Relaxed structures: RhAl3S6

A uniaxial stress strained RhAl3S6 along [0001]. Positive strain is tensile. Indices refer to the conventional cell of the ordered crystal (R-3). The atoms and the rest of the lattice relaxed, so that the only stress is the imposed one.

RhAl3S6 (R-3), relaxed in r2SCAN+SOC (our DFT code):
{"group": "R-3", "cell": {"a": 6.008, "c": 16.826}, "sites": [["Al", "3a", 0, 0, 0], ["Al", "6c", 0, 0, 0.3194], ["Rh", "3b", 0, 0, 0.5], ["S", "18f", 0.0122, 0.6919, 0.5883]]}

RhAl3S6 (R-3), relaxed in LDA (SIESTA):
{"group": "R-3", "cell": {"a": 5.957, "c": 16.571}, "sites": [["Al", "3a", 0, 0, 0], ["Al", "6c", 0, 0, 0.3196], ["Rh", "3b", 0, 0, 0.5], ["S", "18f", 0.0103, 0.3566, 0.2533]]}

RhAl3S6 (R-3), -0.8% uniaxial strain along [0001], relaxed in r2SCAN (our DFT code):
{"group": "R-3", "cell": {"a": 6.018, "c": 16.686}, "sites": [["Al", "3a", 0, 0, 0], ["Al", "6c", 0, 0, 0.3192], ["Rh", "3b", 0, 0, 0.5], ["S", "18f", 0.0122, 0.321, 0.588]]}

RhAl3S6 (R-3), -0.8% uniaxial strain along [0001], relaxed in PBEsol (our DFT code):
{"group": "R-3", "cell": {"a": 5.989, "c": 16.553}, "sites": [["Al", "3a", 0, 0, 0], ["Al", "6c", 0, 0, 0.3194], ["Rh", "3b", 0, 0, 0.5], ["S", "18f", 0.0122, 0.6536, 0.2538]]}

RhAl3S6 (R-3), -0.8% uniaxial strain along [0001], relaxed in r2SCAN+SOC (our DFT code):
{"group": "R-3", "cell": {"a": 6.019, "c": 16.691}, "sites": [["Al", "3a", 0, 0, 0], ["Al", "6c", 0, 0, 0.3192], ["Rh", "3b", 0, 0, 0.5], ["S", "18f", 0.0122, 0.321, 0.5881]]}

RhAl3S6 (R-3), -0.8% uniaxial strain along [0001], relaxed in LDA (SIESTA):
{"group": "R-3", "cell": {"a": 5.969, "c": 16.437}, "sites": [["Al", "3a", 0, 0, 0], ["Al", "6c", 0, 0, 0.3195], ["Rh", "3b", 0, 0, 0.5], ["S", "18f", 0.0094, 0.3556, 0.253]]}

RhAl3S6 (R-3), +0.8% uniaxial strain along [0001], relaxed in r2SCAN (our DFT code):
{"group": "R-3", "cell": {"a": 5.997, "c": 16.955}, "sites": [["Al", "3a", 0, 0, 0], ["Al", "6c", 0, 0, 0.3195], ["Rh", "3b", 0, 0, 0.5], ["S", "18f", 0.0122, 0.3197, 0.5885]]}

RhAl3S6 (R-3), +0.8% uniaxial strain along [0001], relaxed in PBEsol (our DFT code):
{"group": "R-3", "cell": {"a": 5.966, "c": 16.82}, "sites": [["Al", "3a", 0, 0, 0], ["Al", "6c", 0, 0, 0.3195], ["Rh", "3b", 0, 0, 0.5], ["S", "18f", 0.0132, 0.3195, 0.5876]]}

RhAl3S6 (R-3), +0.8% uniaxial strain along [0001], relaxed in r2SCAN+SOC (our DFT code):
{"group": "R-3", "cell": {"a": 5.997, "c": 16.96}, "sites": [["Al", "3a", 0, 0, 0], ["Al", "6c", 0, 0, 0.3195], ["Rh", "3b", 0, 0, 0.5], ["S", "18f", 0.0122, 0.6926, 0.5886]]}

RhAl3S6 (R-3), +0.8% uniaxial strain along [0001], relaxed in LDA (SIESTA):
{"group": "R-3", "cell": {"a": 5.946, "c": 16.702}, "sites": [["Al", "3a", 0, 0, 0], ["Al", "6c", 0, 0, 0.3197], ["Rh", "3b", 0, 0, 0.5], ["S", "18f", 0.0111, 0.6537, 0.2535]]}

RhAl3S6 (R-3), +1.6% uniaxial strain along [0001], relaxed in r2SCAN (our DFT code):
{"group": "R-3", "cell": {"a": 5.987, "c": 17.09}, "sites": [["Al", "3a", 0, 0, 0], ["Al", "6c", 0, 0, 0.3196], ["Rh", "3b", 0, 0, 0.5], ["S", "18f", 0.0122, 0.319, 0.5888]]}

RhAl3S6 (R-3), +1.6% uniaxial strain along [0001], relaxed in PBEsol (our DFT code):
{"group": "R-3", "cell": {"a": 5.954, "c": 16.954}, "sites": [["Al", "3a", 0, 0, 0], ["Al", "6c", 0, 0, 0.3196], ["Rh", "3b", 0, 0, 0.5], ["S", "18f", 0.0132, 0.3187, 0.5879]]}

RhAl3S6 (R-3), +1.6% uniaxial strain along [0001], relaxed in r2SCAN+SOC (our DFT code):
{"group": "R-3", "cell": {"a": 5.987, "c": 17.095}, "sites": [["Al", "3a", 0, 0, 0], ["Al", "6c", 0, 0, 0.3196], ["Rh", "3b", 0, 0, 0.5], ["S", "18f", 0.0122, 0.319, 0.5888]]}

RhAl3S6 (R-3), +1.6% uniaxial strain along [0001], relaxed in LDA (SIESTA):
{"group": "R-3", "cell": {"a": 5.935, "c": 16.835}, "sites": [["Al", "3a", 0, 0, 0], ["Al", "6c", 0, 0, 0.3197], ["Rh", "3b", 0, 0, 0.5], ["S", "18f", 0.012, 0.3583, 0.2538]]}

RhAl3S6 (R-3), +1.6% uniaxial strain along [0001], other dimensions held, relaxed in r2SCAN (our DFT code):
{"group": "R-3", "cell": {"a": 6.008, "c": 17.09}, "sites": [["Al", "3a", 0, 0, 0], ["Al", "6c", 0, 0, 0.3195], ["Rh", "3b", 0, 0, 0.5], ["S", "18f", 0.0122, 0.6937, 0.589]]}

RhAl3S6 (R-3), +1.6% uniaxial strain along [0001], other dimensions held, relaxed in PBEsol (our DFT code):
{"group": "R-3", "cell": {"a": 5.977, "c": 16.954}, "sites": [["Al", "3a", 0, 0, 0], ["Al", "6c", 0, 0, 0.3194], ["Rh", "3b", 0, 0, 0.5], ["S", "18f", 0.0133, 0.318, 0.5881]]}

RhAl3S6 (R-3), +1.6% uniaxial strain along [0001], other dimensions held, relaxed in r2SCAN+SOC (our DFT code):
{"group": "R-3", "cell": {"a": 6.008, "c": 17.095}, "sites": [["Al", "3a", 0, 0, 0], ["Al", "6c", 0, 0, 0.3195], ["Rh", "3b", 0, 0, 0.5], ["S", "18f", 0.0122, 0.3185, 0.589]]}

RhAl3S6 (R-3), +1.6% uniaxial strain along [0001], other dimensions held, relaxed in LDA (SIESTA):
{"group": "R-3", "cell": {"a": 5.958, "c": 16.835}, "sites": [["Al", "3a", 0, 0, 0], ["Al", "6c", 0, 0, 0.3195], ["Rh", "3b", 0, 0, 0.5], ["S", "18f", 0.0127, 0.3592, 0.254]]}
